Relaxed structures: TaCoSi

One point defect at a time was put into TaCoSi: Co vacancy; Co-on-Ta antisite. The perfect cell has 24 atoms. Its lattice was held, and the atoms relaxed.

A neutral Co vacancy in TaCoSi (Pnma), 24-atom cell, relaxed in r2SCAN:
23
Lattice="-6.1795 3.6303 0 6.1795 3.6303 0 0 -3.6303 -6.9729" pbc="T T T"
Co 3.94 0.908 -6.507
Si -4.349 0.908 -6.26
Si 1.661 0.908 -6.14
Ta -0.08 -0.978 -5.695
Ta -0.08 2.793 -5.695
Ta -3.194 2.683 -4.767
Ta 2.985 2.763 -4.767
Si -1.354 0.908 -4.348
Si 4.771 0.908 -4.272
Co 0.895 0.908 -3.925
Co 0.865 4.538 -3.943
Co -0.867 -0.9 -3.035
Co -0.867 2.715 -3.035
Si -4.785 2.704 -2.686
Si 1.394 2.741 -2.686
Ta -2.933 0.908 -2.228
Ta 3.198 0.908 -2.218
Ta 0.086 0.908 -1.274
Ta 0.076 4.538 -1.272
Si 4.429 2.645 -0.721
Si -1.75 2.801 -0.721
Co -4.003 2.67 -0.475
Co 2.177 2.775 -0.475

A neutral Co vacancy in TaCoSi (Pnma), 24-atom cell, relaxed in PBEsol:
23
Lattice="-6.1584 3.6222 0 6.1584 3.6222 0 0 -3.6222 -6.9602" pbc="T T T"
Co 3.936 0.906 -6.499
Si -4.321 0.906 -6.253
Si 1.652 0.906 -6.122
Ta -0.079 -0.982 -5.684
Ta -0.079 2.793 -5.684
Ta -3.186 2.683 -4.756
Ta 2.972 2.75 -4.756
Si -1.354 0.906 -4.367
Si 4.757 0.906 -4.265
Co 0.892 0.906 -3.917
Co 0.874 4.528 -3.936
Co -0.874 -0.894 -3.029
Co -0.874 2.705 -3.029
Si -4.768 2.699 -2.677
Si 1.39 2.734 -2.677
Ta -2.909 0.906 -2.226
Ta 3.188 0.906 -2.222
Ta 0.084 0.906 -1.267
Ta 0.081 4.528 -1.27
Si 4.41 2.626 -0.711
Si -1.748 2.807 -0.711
Co -3.998 2.661 -0.473
Co 2.161 2.773 -0.473

A neutral Co-on-Ta antisite in TaCoSi (Pnma), 24-atom cell, spin-polarized, relaxed in r2SCAN:
24
Lattice="-6.1795 3.6303 0 6.1795 3.6303 0 0 -3.6303 -6.9729" pbc="T T T"
Co -2.209 0.908 -6.516
Co 3.965 0.908 -6.531
Si -4.478 0.908 -6.172
Si 1.704 0.908 -6.139
Ta -0.143 -0.885 -5.728
Ta -0.143 2.7 -5.728
Ta -3.207 2.735 -4.736
Ta 2.973 2.711 -4.736
Si 4.815 0.908 -4.308
Si -1.412 0.908 -4.21
Co 0.856 0.908 -3.915
Co 0.935 4.538 -3.934
Co -0.854 -0.931 -3.039
Co -0.854 2.746 -3.039
Si -4.743 2.677 -2.636
Si 1.437 2.769 -2.636
Co -2.894 0.908 -2.295
Ta 3.201 0.908 -2.238
Ta 0.104 0.908 -1.286
Ta 0.085 4.538 -1.231
Si -1.762 2.684 -0.865
Si 4.418 2.761 -0.865
Co -3.987 2.722 -0.446
Co 2.193 2.723 -0.446

A neutral Co-on-Ta antisite in TaCoSi (Pnma), 24-atom cell, spin-polarized, relaxed in PBEsol:
24
Lattice="-6.1584 3.6222 0 6.1584 3.6222 0 0 -3.6222 -6.9602" pbc="T T T"
Co -2.194 0.906 -6.501
Co 3.961 0.906 -6.499
Si -4.459 0.906 -6.161
Si 1.695 0.906 -6.12
Ta -0.152 -0.884 -5.728
Ta -0.152 2.695 -5.728
Ta -3.203 2.732 -4.714
Ta 2.956 2.701 -4.714
Si 4.798 0.906 -4.298
Si -1.412 0.906 -4.203
Co 0.849 0.906 -3.915
Co 0.928 4.528 -3.923
Co -0.852 -0.925 -3.039
Co -0.852 2.736 -3.039
Si -4.714 2.668 -2.623
Si 1.445 2.766 -2.623
Co -2.889 0.906 -2.316
Ta 3.199 0.906 -2.237
Ta 0.111 0.906 -1.288
Ta 0.088 4.528 -1.222
Si -1.759 2.667 -0.877
Si 4.4 2.766 -0.877
Co -3.976 2.708 -0.438
Co 2.182 2.725 -0.438
